Relaxed structures: SnSi3O8

Hydrostatic pressure was applied to SnSi3O8. The atoms and the lattice relaxed at each pressure.

SnSi3O8 (C2), at 5 GPa, relaxed in PBE (VASP):
{"group": "C2", "cell": {"a": 6.785, "b": 6.716, "c": 6.852, "beta": 90.39}, "sites": [["O", "4c", 0.0155, 0.1926, 0.7528], ["O", "4c", 0.0365, 0.7958, 0.8054], ["O", "4c", 0.1898, 0.5226, 0.0465], ["O", "4c", 0.2303, 0.4953, 0.4455], ["Si", "2a", 0, 0.6615, 0], ["Si", "4c", 0.1609, 0.9997, 0.7679], ["Sn", "2b", 0, 0.3265, 0.5]]}

SnSi3O8 (C2), at 10 GPa, relaxed in PBE (VASP):
{"group": "C2", "cell": {"a": 6.546, "b": 6.406, "c": 6.695, "beta": 91.07}, "sites": [["O", "4c", 0.0019, 0.2058, 0.7622], ["O", "4c", 0.0188, 0.7838, 0.7954], ["O", "4c", 0.2037, 0.5085, 0.0344], ["O", "4c", 0.2445, 0.5093, 0.4499], ["Si", "2a", 0, 0.6471, 0], ["Si", "4c", 0.1465, 0.9996, 0.7692], ["Sn", "2b", 0, 0.3392, 0.5]]}
